Relaxed structures from a DFT study of Sb on S's site in CdS (F-43m)

They can include metastable forms and reference structures, such as a clean host or a free molecule. Learned potentials proposed many of the starting structures, and made any amorphous part.

A periodic cell (Cd64S63Sb, charge +2, atomic moments summing to 0.5 μB), relaxed in r2SCAN:
128
Lattice="-11.755 0 11.755 0 11.755 11.755 -11.755 11.755 0" pbc="T T T"
Cd -8.865 8.892 0.043
Cd -5.941 8.903 2.962
Cd -8.698 11.73 3.212
S -12.673 13.097 3.848
S -4.409 4.437 4.327
S -7.336 7.333 4.393
S -10.242 10.136 4.462
Cd -5.9 5.88 5.867
Cd -2.964 8.837 5.895
Cd -14.696 8.852 5.874
Cd -11.626 11.713 5.859
Cd -8.767 8.721 5.958
Cd -5.837 11.742 5.954
Cd -8.78 14.733 5.959
Cd -3.173 3.256 6.104
S -4.405 7.313 7.339
S -13.223 10.379 7.284
S -16.142 13.231 7.316
S -10.277 13.239 7.338
S -13.149 16.189 7.34
S -7.351 4.4 7.356
S -10.326 7.334 7.379
S -7.34 10.264 7.37
Cd -14.723 5.945 8.806
Cd -8.842 5.879 8.802
Cd -5.89 8.768 8.821
Cd -17.652 8.887 8.824
Cd -11.763 8.902 8.773
Cd -3.029 11.741 8.76
Cd -14.657 11.794 8.827
Cd -8.796 11.764 8.819
Cd -17.639 14.678 8.815
Cd -14.688 17.634 8.831
Cd -11.721 14.683 8.851
S -13.263 7.458 10.237
S -10.383 4.432 10.289
S -7.369 7.309 10.301
S -10.287 10.314 10.278
S -4.435 10.264 10.272
S -16.187 10.379 10.27
S -19.131 13.23 10.307
S -7.345 13.249 10.278
S -13.217 13.253 10.3
S -16.175 16.153 10.281
S -10.275 16.185 10.278
S -13.212 19.087 10.268
Cd -8.575 3.28 11.502
Cd -0.298 11.722 11.603
Cd -17.687 5.955 11.744
Cd -11.773 6.052 11.695
Cd -3.019 8.721 11.697
Cd -14.714 8.915 11.731
Cd -8.799 8.856 11.732
Cd -5.889 11.762 11.727
Cd -3.028 14.737 11.712
Cd -17.622 11.794 11.808
Cd -11.745 11.778 11.764
Cd -14.683 14.72 11.772
Cd -8.816 14.71 11.75
Cd -17.624 17.632 11.769
Cd -11.752 17.629 11.758
S -13.391 4.636 13.112
S -10.293 7.404 13.224
S -16.252 7.49 13.178
S -13.236 10.328 13.23
S -7.345 10.314 13.22
S -4.407 13.24 13.206
S -16.157 13.26 13.245
S -10.29 13.256 13.223
S -13.228 16.186 13.233
S -7.345 16.189 13.207
S -10.28 19.099 13.212
S -13.277 21.896 13.176
S -19.159 10.386 13.26
S -19.112 16.185 13.309
S -16.201 19.091 13.253
Sb -22.65 13.032 13.811
Cd -2.931 11.715 14.556
Cd -8.764 6.048 14.7
Cd -14.826 6.097 14.673
Cd -11.767 8.882 14.699
Cd -5.841 8.898 14.694
Cd -14.697 11.783 14.72
Cd -8.833 11.778 14.678
Cd -17.587 14.702 14.746
Cd -11.766 14.709 14.698
Cd -5.918 14.686 14.651
Cd -14.695 17.645 14.703
Cd -8.824 17.632 14.685
Cd -11.756 20.518 14.695
Cd -12.007 3.83 14.93
S -7.367 13.257 16.147
S -13.23 7.381 16.164
S -16.17 10.305 16.179
S -10.297 10.328 16.169
S -13.245 13.263 16.177
S -16.176 16.217 16.19
S -10.3 16.187 16.16
S -13.248 19.118 16.178
S -19.06 19.209 16.192
S -16.106 22.133 16.152
S -19.024 13.285 16.288
S -21.937 16.379 16.311
Cd -8.799 8.912 17.644
Cd -11.788 11.784 17.628
Cd -5.896 11.795 17.583
Cd -14.713 14.734 17.641
Cd -8.838 14.723 17.615
Cd -11.774 17.646 17.624
Cd -11.736 6.087 17.75
Cd -17.631 17.695 17.653
S -13.245 10.305 19.103
S -16.191 13.29 19.116
S -10.314 13.264 19.087
S -13.262 16.219 19.105
S -19.107 16.253 19.137
S -16.181 19.186 19.109
S -19.094 22.136 19.114
S -22 19.239 19.179
Cd -8.876 11.797 20.548
Cd -11.816 14.709 20.513
Cd -11.782 8.898 20.622
Cd -17.653 14.754 20.585
Cd -20.57 17.707 20.619
S -13.365 13.292 21.945
S -16.205 16.255 22.037
S -19.137 19.216 22.066
S -22.081 22.141 22.087

A periodic cell (Cd64S63Sb, charge +2, atomic moments summing to 0.5 μB), relaxed in r2SCAN:
128
Lattice="-11.755 0 11.755 0 11.755 11.755 -11.755 11.755 0" pbc="T T T"
Cd -5.879 5.877 0.002
Cd -11.711 8.808 2.921
Cd -6.017 8.946 2.988
Cd -0.359 3.307 3.267
Cd -8.826 11.979 4.025
S -4.413 4.428 4.358
S -7.417 7.391 4.375
S -13.226 13.171 4.394
S -10.352 10.174 4.64
Cd -2.979 2.942 5.843
Cd -5.888 5.914 5.808
Cd -11.731 5.861 5.895
Cd -14.665 8.813 5.855
Cd -11.839 11.761 6.011
Cd -8.787 8.712 6.058
Cd -5.669 11.716 6.128
Cd -8.787 14.843 6.064
S -7.36 4.447 7.294
S -4.42 7.338 7.312
S -16.15 13.198 7.291
S -10.272 13.239 7.348
S -13.22 16.145 7.285
S -13.274 10.265 7.412
S -7.311 10.269 7.404
S -10.317 7.292 7.452
Cd -0.106 8.696 8.623
Cd -5.82 2.999 8.677
Cd -2.95 5.848 8.768
Cd -14.672 5.884 8.827
Cd -14.718 11.782 8.846
Cd -8.801 11.769 8.834
Cd -11.77 14.714 8.815
Cd -8.835 17.674 8.842
Cd -8.799 5.844 8.861
Cd -11.774 8.829 8.87
Cd -5.839 8.779 8.861
Cd -2.836 11.73 8.922
S -19.056 13.197 10.091
S -13.235 19.065 10.239
S -10.275 4.356 10.347
S -13.238 7.348 10.331
S -7.326 7.315 10.319
S -16.179 10.264 10.268
S -10.272 10.297 10.288
S -4.373 10.265 10.312
S -13.223 13.234 10.284
S -7.327 13.234 10.281
S -16.165 16.143 10.261
S -10.284 16.168 10.272
Cd -8.499 3.084 11.54
Cd -17.587 11.813 11.636
Cd -8.793 8.837 11.744
Cd -5.875 11.746 11.739
Cd -8.813 14.697 11.737
Cd -11.769 17.624 11.736
Cd -14.656 20.536 11.749
Cd -11.727 5.916 11.761
Cd -14.7 8.846 11.771
Cd -11.742 11.771 11.751
Cd -14.689 14.701 11.756
Cd -2.936 14.659 11.751
Cd -17.551 17.654 11.767
S -19.426 10.535 13.02
Sb -21.144 12.373 13.118
S -13.287 4.483 13.207
S -10.269 7.365 13.221
S -16.317 7.504 13.224
S -13.219 10.3 13.218
S -7.329 10.286 13.22
S -16.189 13.209 13.202
S -10.274 13.233 13.213
S -4.406 13.218 13.21
S -13.219 16.16 13.217
S -7.347 16.167 13.207
S -16.104 19.092 13.249
S -10.275 19.116 13.177
S -13.158 22.025 13.198
S -19.033 16.155 13.26
Cd -14.821 6.004 14.632
Cd -2.936 11.726 14.612
Cd -8.785 5.922 14.655
Cd -11.752 8.834 14.686
Cd -5.851 8.822 14.667
Cd -14.674 11.779 14.674
Cd -8.813 11.76 14.671
Cd -17.55 14.698 14.728
Cd -11.744 14.694 14.681
Cd -5.887 14.693 14.667
Cd -14.626 17.64 14.727
Cd -8.841 17.619 14.651
S -13.248 7.346 16.115
S -16.211 10.342 16.131
S -10.276 10.286 16.143
S -13.225 13.234 16.147
S -7.338 13.225 16.136
S -21.967 16.154 16.15
S -10.284 16.174 16.145
S -19.054 19.083 16.133
S -16.11 22.029 16.122
S -16.093 16.169 16.187
S -13.157 19.114 16.176
S -18.808 13.417 16.558
Cd -11.768 5.894 17.586
Cd -14.741 8.81 17.569
Cd -8.793 8.802 17.563
Cd -11.767 11.743 17.595
Cd -5.855 11.739 17.551
Cd -8.807 14.7 17.59
Cd -17.58 17.645 17.618
Cd -14.637 14.702 17.665
S -13.28 10.289 19.034
S -10.294 13.231 19.043
S -22.011 19.057 19.012
S -19.058 22.011 19.016
S -13.182 16.163 19.145
S -16.109 19.096 19.087
S -19.02 16.26 19.195
S -16.015 13.267 19.251
Cd -8.828 11.706 20.417
Cd -17.61 20.563 20.499
Cd -17.59 14.719 20.617
Cd -11.72 14.665 20.562
S -22.054 21.893 21.762
S -19.05 19.107 22.009
S -13.102 13.212 22.134
S -16.117 16.186 22.086
Cd -20.656 20.497 23.322
Cd -23.419 23.295 23.345

A periodic cell (Cd64S63Sb, charge +5), relaxed in r2SCAN:
128
Lattice="-11.755 0 11.755 0 11.755 11.755 -11.755 11.755 0" pbc="T T T"
Cd -5.87 2.952 2.932
Cd -0.385 3.319 3.292
Cd -5.573 8.507 3.251
Cd -8.436 11.372 3.592
S -4.414 4.424 4.418
S -7.414 7.355 4.421
S -13.251 13.197 4.426
S -10.365 10.216 4.463
Cd -2.97 2.938 5.906
Cd -5.906 5.878 5.888
Cd -11.771 11.785 5.942
Cd -8.856 14.708 5.947
Cd -8.849 8.783 5.987
Cd -5.85 11.778 5.989
S -7.433 4.425 7.35
S -4.412 7.347 7.343
S -10.374 7.362 7.343
S -13.237 10.282 7.327
S -7.357 10.287 7.35
S -13.239 16.178 7.35
S -16.184 13.175 7.352
S -10.285 13.215 7.363
Cd -5.584 3.265 8.511
Cd -0.322 8.527 8.509
Cd -2.947 5.888 8.832
Cd -8.856 6.007 8.766
Cd -5.881 8.815 8.815
Cd -11.784 8.862 8.841
Cd -14.631 11.76 8.804
Cd -8.823 11.754 8.845
Cd -3.069 11.792 8.762
Cd -11.765 14.698 8.806
Cd -5.928 14.717 8.843
Cd -8.821 17.571 8.818
S -10.372 4.476 10.202
S -16.132 10.24 10.218
S -13.242 7.348 10.263
S -7.356 7.343 10.289
S -10.29 10.285 10.287
S -4.411 10.292 10.285
S -13.214 13.222 10.278
S -7.356 13.22 10.287
S -10.288 16.145 10.278
S -16.174 16.183 10.349
S -13.244 19.116 10.343
S -19.302 13.102 10.454
Cd -0.705 11.37 11.346
Cd -8.429 3.646 11.359
Cd -14.64 8.829 11.739
Cd -17.31 11.766 11.717
Cd -14.615 14.706 11.742
Cd -11.761 17.561 11.735
Cd -5.9 17.58 11.746
Cd -8.832 20.263 11.714
Cd -11.776 5.966 11.764
Cd -5.836 6.001 11.788
Cd -8.82 8.845 11.752
Cd -3.062 8.779 11.783
Cd -11.74 11.759 11.754
Cd -5.911 11.755 11.753
Cd -8.83 14.667 11.755
Cd -3.035 14.717 11.758
Sb -20.91 12.112 12.035
S -19.337 10.521 13.04
S -13.258 4.434 13.168
S -16.179 7.359 13.163
S -10.284 7.36 13.215
S -13.218 10.283 13.216
S -7.35 10.283 13.221
S -16.101 13.249 13.241
S -10.298 13.226 13.222
S -4.426 13.22 13.211
S -7.351 16.146 13.213
S -13.228 16.172 13.235
S -10.317 19.05 13.232
S -19.029 16.225 13.304
S -16.169 19.111 13.306
S -13.285 21.97 13.293
Cd -14.723 5.906 14.683
Cd -8.846 5.949 14.705
Cd -11.772 8.809 14.686
Cd -5.914 8.852 14.72
Cd -14.626 11.746 14.692
Cd -8.824 11.761 14.659
Cd -3.011 11.784 14.698
Cd -17.548 14.693 14.701
Cd -11.751 14.692 14.676
Cd -14.681 17.616 14.718
Cd -8.809 17.575 14.676
Cd -11.766 20.486 14.698
S -10.295 10.284 16.131
S -7.35 13.227 16.132
S -10.31 16.185 16.144
S -13.243 7.349 16.174
S -16.178 10.348 16.175
S -19.04 13.301 16.224
S -13.242 13.25 16.151
S -22.018 16.184 16.18
S -16.166 16.172 16.167
S -19.099 19.092 16.166
S -13.238 19.1 16.166
S -16.152 22.036 16.161
Cd -8.83 8.821 17.547
Cd -11.771 11.756 17.53
Cd -5.879 11.763 17.544
Cd -8.82 14.713 17.527
Cd -14.7 8.84 17.64
Cd -14.687 14.725 17.615
Cd -17.637 17.631 17.63
Cd -11.785 17.622 17.611
Cd -14.7 20.569 17.628
Cd -11.752 5.911 17.662
S -10.324 13.261 19.009
S -19.057 21.993 19.032
S -13.242 10.364 19.103
S -16.185 13.307 19.095
S -19.107 16.171 19.089
S -13.241 16.178 19.089
S -21.998 19.121 19.113
S -16.151 19.083 19.07
Cd -8.804 11.764 20.2
Cd -11.766 14.707 20.474
Cd -17.598 20.54 20.505
Cd -14.703 17.639 20.557
S -13.301 13.312 21.951
S -16.177 16.182 22.017
S -19.061 19.078 21.976
S -21.907 22.263 22.216

A periodic cell (Cd27S26Sb, charge +5), relaxed in HSE06:
54
Lattice="-8.8163 0 8.8163 0 8.8163 8.8163 -8.8163 8.8163 0" pbc="T T T"
Cd -5.884 5.829 0.074
Cd -8.762 5.839 2.944
Cd -3.094 6.042 3.209
Cd -5.583 8.548 3.279
Cd -9.101 12.034 3.531
S -4.364 4.308 4.468
S -7.346 7.294 4.487
S -10.298 10.172 4.454
Cd -5.648 6.009 5.772
Cd -3.034 8.594 5.791
Cd -11.781 5.909 5.872
Cd -8.775 8.822 5.968
Cd -11.678 11.665 5.958
Cd -5.873 11.707 5.979
Cd -8.719 14.595 5.961
S -10.337 7.367 7.324
S -13.193 10.173 7.333
S -7.34 10.27 7.394
S -10.267 13.193 7.387
S -7.486 4.207 7.512
S -4.352 7.292 7.468
Cd -5.272 3.243 8.512
Cd -0.32 8.207 8.493
Cd -8.819 6.184 8.805
Cd -5.897 8.831 8.837
Cd -3.251 11.768 8.817
Cd -11.702 8.823 8.88
Cd -8.802 11.738 8.857
Cd -11.682 14.615 8.934
Sb -8.497 2.614 9.067
S -10.054 4.163 10.124
S -13.19 7.309 10.316
S -7.319 7.356 10.322
S -10.27 10.269 10.311
S -4.435 10.255 10.318
S -7.342 13.203 10.31
S -13.198 13.224 10.406
S -10.298 16.137 10.396
Cd -8.817 8.824 11.735
Cd -5.889 11.76 11.739
Cd -5.876 5.942 11.778
Cd -3.012 8.819 11.772
Cd -11.694 11.707 11.77
S -7.318 10.246 13.183
S -10.338 13.285 13.197
S -13.228 16.16 13.231
S -10.174 7.288 13.293
S -13.148 10.287 13.326
S -16.047 13.212 13.273
Cd -8.813 11.783 14.333
Cd -5.88 8.815 14.628
S -13.25 13.277 16.144
S -16.059 16.117 16.151
S -10.095 10.429 16.328

A periodic cell (Cd27S26Sb, charge +4, net moment 1 μB), relaxed in HSE06:
54
Lattice="-8.8163 0 8.8163 0 8.8163 8.8163 -8.8163 8.8163 0" pbc="T T T"
Cd -3.15 6.006 3.199
Cd -5.651 8.492 3.251
Cd -9.037 12.055 3.606
S -4.397 4.257 4.448
S -7.377 7.236 4.503
S -10.273 10.177 4.472
Cd -5.689 5.924 5.794
Cd -3.027 8.741 5.793
Cd -8.778 8.787 5.991
Cd -11.69 11.662 5.952
Cd -5.86 11.72 5.98
Cd -8.783 14.706 5.984
S -10.326 7.319 7.359
S -4.388 7.29 7.398
S -13.198 10.189 7.368
S -7.339 10.265 7.39
S -10.284 13.206 7.373
S -7.436 4.136 7.524
Cd -0.314 8.544 8.465
Cd -13.96 12.107 8.605
Cd -3.11 11.641 8.716
Cd -8.8 6.079 8.812
Cd -5.876 8.811 8.825
Cd -8.828 11.729 8.835
Cd -5.925 14.624 8.846
Cd -11.707 8.793 8.89
Cd -11.618 14.762 8.874
Sb -8.146 2.631 9.321
S -9.966 4.031 10.122
S -13.227 7.277 10.291
S -7.33 7.347 10.309
S -10.289 10.268 10.312
S -4.418 10.256 10.298
S -7.368 13.186 10.293
S -13.08 13.368 10.429
S -10.206 16.233 10.354
Cd -8.838 8.803 11.741
Cd -5.925 11.716 11.709
Cd -8.802 14.64 11.736
Cd -5.867 5.983 11.798
Cd -2.981 8.824 11.75
Cd -11.698 11.723 11.792
S -10.25 7.277 13.24
S -7.35 10.243 13.192
S -13.272 10.301 13.206
S -10.31 13.265 13.225
S -13.202 16.197 13.258
S -16.038 13.31 13.351
Cd -8.915 11.666 14.473
Cd -5.904 8.824 14.648
Cd -11.789 14.696 14.692
S -10.396 10.273 16.023
S -13.226 13.248 16.181
S -16.102 16.179 16.197

A periodic cell (Cd27S26Sb, charge +3), relaxed in HSE06:
54
Lattice="-8.8163 0 8.8163 0 8.8163 8.8163 -8.8163 8.8163 0" pbc="T T T"
Cd -2.922 0.019 2.914
Cd -3.173 5.928 3.159
Cd -5.704 8.434 3.238
Cd -8.943 12.073 3.608
S -4.428 4.218 4.441
S -7.386 7.178 4.533
S -10.226 10.205 4.485
Cd -3.125 8.71 5.706
Cd -5.789 5.767 5.883
Cd -8.775 8.76 6.006
Cd -11.703 11.658 5.95
Cd -5.854 11.727 5.984
Cd -8.829 14.783 5.997
S -4.441 7.262 7.345
S -10.297 7.286 7.403
S -13.21 10.233 7.424
S -7.334 10.259 7.395
S -10.281 13.208 7.354
S -7.441 4.062 7.5
Cd -3.043 11.615 8.694
Cd -8.784 5.944 8.823
Cd -5.875 8.781 8.828
Cd -8.836 11.732 8.829
Cd -13.964 12.123 8.763
Cd -5.973 14.645 8.797
Cd -11.555 14.869 8.796
Cd -11.712 8.778 8.889
Sb -7.951 2.569 9.461
S -9.919 3.924 10.123
S -13.247 7.251 10.28
S -7.339 7.308 10.298
S -4.412 10.246 10.28
S -10.295 10.265 10.314
S -7.38 13.192 10.288
S -10.146 16.316 10.278
S -12.955 13.491 10.439
Cd -8.841 8.775 11.731
Cd -5.95 11.68 11.692
Cd -8.847 14.675 11.701
Cd -5.83 5.996 11.81
Cd -11.702 11.736 11.798
S -13.362 10.309 13.119
S -10.305 7.254 13.184
S -7.381 10.229 13.193
S -10.305 13.274 13.223
S -13.174 16.246 13.272
S -16.021 13.389 13.417
Cd -8.951 11.649 14.527
Cd -5.91 8.843 14.68
Cd -11.788 14.7 14.702
S -10.538 10.237 15.88
S -13.222 13.244 16.2
S -16.161 16.237 16.21
Cd -8.997 8.917 17.351

A periodic cell (Cd27S26Sb, charge +2, net moment 1 μB), relaxed in HSE06:
54
Lattice="-8.8163 0 8.8163 0 8.8163 8.8163 -8.8163 8.8163 0" pbc="T T T"
Cd -5.931 5.911 0.048
Cd -3.435 6.353 3.137
Cd -6.204 9.185 3.064
Cd -8.633 11.607 3.724
S -4.413 4.416 4.323
S -7.441 7.426 4.408
S -10.322 10.111 4.621
Cd -5.892 5.959 5.749
Cd -3.061 8.789 5.74
Cd -2.946 2.988 5.845
Cd -0.066 5.874 5.846
Cd -11.718 5.855 5.967
Cd -8.842 8.672 6.141
Cd -5.724 11.789 6.158
S -7.33 4.428 7.159
S -4.427 7.329 7.298
S -13.192 10.253 7.283
S -10.307 13.225 7.332
S -7.332 10.266 7.417
S -10.299 7.205 7.599
Cd -0.303 8.564 8.398
Cd -5.569 3.248 8.457
Cd -2.949 5.906 8.783
Cd -5.851 8.788 8.842
Cd -2.824 11.587 8.839
Cd -8.835 11.768 8.812
Cd -8.638 5.768 8.854
Cd -11.776 8.856 8.876
Sb -16.636 10.671 9.827
S -9.506 3.615 10.197
S -10.291 16.173 10.248
S -7.303 7.294 10.325
S -13.537 7.65 10.302
S -4.36 10.24 10.311
S -10.298 10.308 10.298
S -13.207 13.245 10.278
S -7.38 13.231 10.287
Cd -8.814 8.824 11.689
Cd -5.894 11.745 11.675
Cd -8.831 14.712 11.743
Cd -11.745 11.78 11.767
Cd -14.639 14.707 11.796
Cd -11.749 17.595 11.781
S -10.313 7.325 13.136
S -7.319 10.248 13.151
S -13.296 10.393 13.239
S -10.3 13.261 13.215
S -13.158 16.114 13.28
S -15.969 13.28 13.46
Cd -8.804 11.728 14.548
Cd -5.875 8.81 14.627
S -10.375 10.265 15.915
S -16.149 16.116 16.073
S -13.082 13.256 16.417

A periodic cell (Cd27S26Sb, charge +1, net moment 2 μB), relaxed in HSE06:
54
Lattice="-8.8163 0 8.8163 0 8.8163 8.8163 -8.8163 8.8163 0" pbc="T T T"
Cd -5.89 5.886 0.023
Cd -8.789 5.886 2.923
Cd -2.957 5.874 2.945
Cd -5.689 8.76 3.137
Cd -0.232 3.174 3.159
S -4.399 4.377 4.413
S -7.335 7.33 4.425
S -10.293 10.239 4.423
Cd -11.752 5.887 5.877
Cd -5.863 5.874 5.858
Cd -2.937 8.739 5.875
Cd -8.784 8.804 5.905
Cd -11.749 11.748 5.88
Cd -5.857 11.752 5.92
Cd -8.815 14.685 5.896
S -7.384 4.427 7.309
S -10.286 7.35 7.347
S -13.208 10.239 7.334
S -10.28 13.196 7.349
S -4.407 7.304 7.36
S -7.336 10.277 7.355
Cd -5.663 3.173 8.576
Cd -0.204 8.753 8.595
Cd -8.813 5.917 8.816
Cd -11.73 8.805 8.847
Cd -5.868 8.813 8.811
Cd -8.805 11.745 8.825
Cd -2.982 11.758 8.798
Cd -11.731 14.685 8.816
S -10.315 4.423 10.248
S -13.213 7.335 10.299
S -7.344 7.349 10.285
Sb -16.156 10.232 10.289
S -10.276 10.277 10.293
S -4.41 10.279 10.28
S -13.2 13.226 10.316
S -7.342 13.21 10.287
S -10.281 16.158 10.278
Cd -5.88 5.912 11.749
Cd -2.961 8.809 11.728
Cd -5.88 11.749 11.749
Cd -8.82 8.813 11.76
Cd -11.713 11.751 11.771
S -10.27 7.303 13.22
S -7.349 10.278 13.217
S -10.276 13.259 13.207
S -13.22 16.16 13.221
S -13.135 10.319 13.313
S -16.126 13.228 13.25
Cd -8.83 11.76 14.642
Cd -5.898 8.808 14.662
S -10.371 10.329 16.07
S -13.235 13.259 16.172
S -16.163 16.153 16.156

A periodic cell (Cd27S26Sb, charge -1), relaxed in HSE06:
54
Lattice="-8.8163 0 8.8163 0 8.8163 8.8163 -8.8163 8.8163 0" pbc="T T T"
Cd -5.878 2.941 2.942
Cd -2.939 5.884 2.949
Cd -0.084 3.013 3.046
Cd -8.82 5.88 2.952
Cd -11.754 8.817 2.97
Cd -5.83 8.755 2.981
S -4.413 4.411 4.415
S -7.36 7.308 4.445
S -10.338 10.271 4.481
Cd -8.815 2.939 5.895
Cd -2.945 2.971 5.898
Cd -5.877 5.895 5.878
Cd -14.695 8.821 5.897
Cd -8.821 8.806 5.878
S -7.345 4.443 7.305
S -4.404 7.349 7.347
S -13.178 10.272 7.313
S -10.28 7.325 7.356
S -7.347 10.273 7.352
S -10.285 13.236 7.365
Cd -11.734 2.934 8.826
Cd -5.794 3.023 8.752
Cd -14.686 5.879 8.812
Cd -8.81 5.853 8.823
Cd -2.935 5.903 8.827
Cd -11.761 8.806 8.812
Cd -5.877 8.814 8.822
Cd -0.062 8.758 8.779
Cd -8.817 11.754 8.815
S -10.323 4.443 10.294
S -13.186 7.299 10.276
S -7.349 7.337 10.292
Sb -16.171 10.331 10.291
S -10.287 10.277 10.284
S -4.405 10.274 10.297
S -7.349 13.217 10.289
S -13.177 13.272 10.303
S -10.322 16.129 10.321
Cd -8.822 8.817 11.756
Cd -11.769 11.753 11.756
Cd -14.701 14.682 11.767
S -10.293 7.351 13.233
S -7.346 10.276 13.228
S -10.287 13.206 13.23
S -13.232 16.15 13.24
S -13.2 10.286 13.252
S -16.162 13.269 13.286
Cd -8.825 5.903 14.709
Cd -11.762 8.838 14.694
Cd -14.696 11.752 14.684
Cd -11.754 14.685 14.698
S -10.312 10.282 16.136
S -16.153 16.129 16.145
S -13.22 13.202 16.169

A periodic cell (Cd27S26Sb, net moment 1 μB), relaxed in HSE06:
54
Lattice="-8.8163 0 8.8163 0 8.8163 8.8163 -8.8163 8.8163 0" pbc="T T T"
Cd -2.93 0.007 2.931
Cd -2.947 5.865 2.953
Cd -5.793 8.703 3.053
S -4.396 4.37 4.419
S -10.255 10.297 4.39
S -7.363 7.284 4.458
Cd -5.897 0.013 5.899
Cd -11.755 5.883 5.886
Cd -5.853 5.866 5.872
Cd -8.8 8.82 5.879
Cd -2.938 8.787 5.879
Cd -11.759 11.716 5.887
Cd -5.855 11.734 5.893
Cd -8.835 14.683 5.894
S -7.398 4.46 7.303
S -10.307 7.381 7.343
S -10.293 13.186 7.345
S -4.406 7.319 7.356
S -13.259 10.306 7.39
S -7.342 10.275 7.357
Cd -5.807 3.193 8.749
Cd -0.106 8.698 8.717
Cd -8.833 5.928 8.805
Cd -11.773 8.828 8.843
Cd -5.872 8.812 8.818
Cd -2.944 11.733 8.802
Cd -8.813 11.75 8.828
Cd -11.744 14.683 8.805
Cd -5.876 14.682 8.82
S -10.324 4.445 10.242
S -13.195 7.294 10.285
S -7.344 7.345 10.295
Sb -16.162 10.257 10.285
S -10.285 10.278 10.299
S -4.407 10.274 10.29
S -7.348 13.211 10.294
S -13.175 13.276 10.346
S -10.326 16.106 10.307
Cd -5.857 5.932 11.783
Cd -8.822 8.813 11.766
Cd -11.753 11.737 11.783
Cd -5.883 11.75 11.756
Cd -8.823 14.682 11.765
Cd -8.9 3.184 11.86
S -10.283 7.315 13.226
S -7.351 10.277 13.23
S -10.295 13.216 13.24
S -13.186 10.268 13.271
S -16.107 13.271 13.283
S -13.207 16.199 13.255
Cd -8.837 11.738 14.695
S -10.328 10.269 16.127
S -16.15 16.104 16.131
S -13.216 13.216 16.165

A periodic cell (Cd27S26Sb, charge +1), relaxed in HSE06:
54
Lattice="-8.8163 0 8.8163 0 8.8163 8.8163 -8.8163 8.8163 0" pbc="T T T"
Cd -2.781 2.762 0.039
Cd -5.926 5.92 0.039
Cd -3.409 6.362 3.112
Cd -6.265 9.21 3.066
Cd -8.622 11.567 3.682
S -4.39 4.423 4.295
S -7.45 7.413 4.408
S -10.33 10.099 4.622
Cd -5.869 5.968 5.728
Cd -2.954 2.985 5.842
Cd -11.717 5.849 5.978
Cd -8.85 8.659 6.14
Cd -5.718 11.786 6.141
S -7.305 4.476 7.12
S -4.411 7.343 7.273
S -13.195 10.291 7.288
S -10.283 13.218 7.303
S -7.33 10.26 7.414
S -10.299 7.2 7.614
Cd -5.71 3.171 8.591
Cd -0.242 8.626 8.594
Cd -2.954 5.882 8.738
Cd -5.84 8.777 8.835
Cd -8.833 11.77 8.811
Cd -8.633 5.722 8.859
Cd -11.794 8.873 8.856
Sb -16.574 10.674 9.846
S -9.519 3.639 10.193
S -7.295 7.289 10.316
S -13.541 7.661 10.304
S -4.353 10.227 10.31
S -10.295 10.306 10.297
S -7.374 13.23 10.289
S -13.175 13.269 10.264
S -10.347 16.095 10.266
Cd -8.794 8.828 11.684
Cd -5.885 11.737 11.674
Cd -11.762 11.792 11.757
Cd -14.619 14.688 11.783
Cd -8.852 14.698 11.756
Cd -11.743 17.565 11.784
S -10.297 7.329 13.127
S -7.312 10.252 13.161
S -13.293 10.377 13.231
S -10.305 13.237 13.237
S -13.175 16.11 13.305
S -15.973 13.267 13.445
Cd -11.838 8.814 14.559
Cd -8.789 11.735 14.596
Cd -8.851 5.895 14.665
Cd -5.873 8.821 14.668
S -10.341 10.239 15.943
S -16.167 16.136 16.105
S -13.081 13.236 16.427

A periodic cell (Cd27S26Sb, charge +5), relaxed in DD-RSH-CAM:
54
Lattice="-8.8163 0 8.8163 0 8.8163 8.8163 -8.8163 8.8163 0" pbc="T T T"
Cd -5.883 5.83 0.075
Cd -8.761 5.842 2.946
Cd -3.083 6.031 3.199
Cd -5.595 8.56 3.268
Cd -9.098 12.031 3.527
S -4.362 4.306 4.471
S -7.343 7.294 4.489
S -10.297 10.17 4.452
Cd -5.656 5.999 5.782
Cd -3.024 8.602 5.801
Cd -11.782 5.91 5.872
Cd -8.774 8.82 5.967
Cd -11.678 11.658 5.958
Cd -5.872 11.706 5.977
Cd -8.712 14.595 5.961
S -10.339 7.37 7.323
S -13.195 10.17 7.334
S -7.34 10.271 7.394
S -10.27 13.196 7.386
S -7.492 4.205 7.514
S -4.349 7.29 7.47
Cd -5.276 3.24 8.514
Cd -0.318 8.21 8.494
Cd -8.821 6.183 8.802
Cd -5.896 8.829 8.836
Cd -3.25 11.769 8.813
Cd -11.704 8.821 8.882
Cd -8.803 11.739 8.856
Cd -11.683 14.615 8.941
Sb -8.504 2.62 9.061
S -10.052 4.162 10.118
S -13.189 7.309 10.319
S -7.32 7.356 10.32
S -10.271 10.27 10.311
S -4.434 10.256 10.316
S -7.343 13.204 10.311
S -13.202 13.223 10.409
S -10.296 16.142 10.398
Cd -8.817 8.821 11.736
Cd -5.888 11.759 11.74
Cd -5.876 5.942 11.779
Cd -3.013 8.818 11.772
Cd -11.697 11.706 11.771
S -7.319 10.248 13.183
S -10.34 13.288 13.194
S -13.228 16.161 13.231
S -10.173 7.286 13.295
S -13.146 10.285 13.328
S -16.044 13.211 13.27
Cd -8.816 11.784 14.333
Cd -5.88 8.814 14.627
S -13.252 13.279 16.142
S -16.055 16.12 16.152
S -10.093 10.435 16.328
